MgPtCu4 (F-43m)

The starting structure is a calculated one from the Alexandria database (agm003199714).

How was it computed?
r2SCAN: meta-GGA DFT (our DFT code), gave the structure
PBEsol: plane-wave DFT (our DFT code), relaxed for itself

Computing times, on virtual CPUs of a shared AMD EPYC server
Method | k-points | One run
r2SCAN (our DFT code) | 9×9×9 | 35 s on 1 CPU
PBEsol (our DFT code) | 9×9×9 | 19 s on 1 CPU
MS1 (VASP) | 9×9×9 | not given
TPSS (VASP) | 9×9×9 | not given
HSE06 (our DFT code) | 7×7×7 | 63 s on 4 CPUs
HSEsol+SOC (our DFT code) | 7×7×7 | 3 min on 16 CPUs
One run is the wall time to compute the 6-atom cell from scratch, at fixed geometry with those k-points, plus any analysis of its bands, orbitals and charges, which differs between methods.

The plasma energy is the unscreened one, from the bands' slopes on the Fermi surface, which was sampled on a fine grid of its own, and not on the k-mesh. It is not the plasmon's energy, which is shifted by transitions between bands. Among metals that have been measured, Drude fits to optical data mostly come within 10% of such values for simple and noble metals. They are up to about 40% lower for transition metals and their compounds, and lower still for strongly correlated ones. Spin-orbit coupling can matter with Pt: in tests on metals with 5d elements, it lowered the plasma energy by 5% typically and 17% at most. The resistivity is only the part that phonons cause in a perfect, ordered crystal, by the Boltzmann equation with harmonic phonons and no thermal expansion. In tests, half of 74 compounds measured 1.1 to 2 times r2SCAN's value, or 1.2 to 2.1 times PBEsol's, in part from their defects. A quarter measured more, carbides often several times as much, and a few about a third less than was computed. Spin-orbit coupling is left out, and can matter with Pt: in tests with Ta, W, Re, Ir and Pt, leaving it out put the resistivity 4 to 36% low.

Where are the atoms?
The crystal is cubic (F-43m). Its primitive cell in fractional coordinates:
a, b, c = 4.805, 4.805, 4.805 Å; α, β, γ = 60°, 60°, 60°
Mg 0 0 0
Cu 0.3751 0.8747 0.3751
Cu 0.3751 0.3751 0.8747
Cu 0.3751 0.3751 0.3751
Cu 0.8747 0.3751 0.3751
Pt 0.75 0.75 0.75

What is known of its stability?
At 0 K, r2SCAN finds no imaginary vibration in a supercell of 162 atoms.

What does the calculation predict?
Method | Formation energy (eV/atom) | Volume per atom (Å³) | Resistivity from phonons at 300 K (mean over directions), in μΩ cm | Drude plasma energy (mean over directions), in eV
r2SCAN | −0.207 | 13.07 | 10.2 | 5.70
PBEsol | −0.189 | 12.93 | 10.2 | 5.55

It has no band gap in r2SCAN. It has none in HSE06 or HSEsol+SOC either.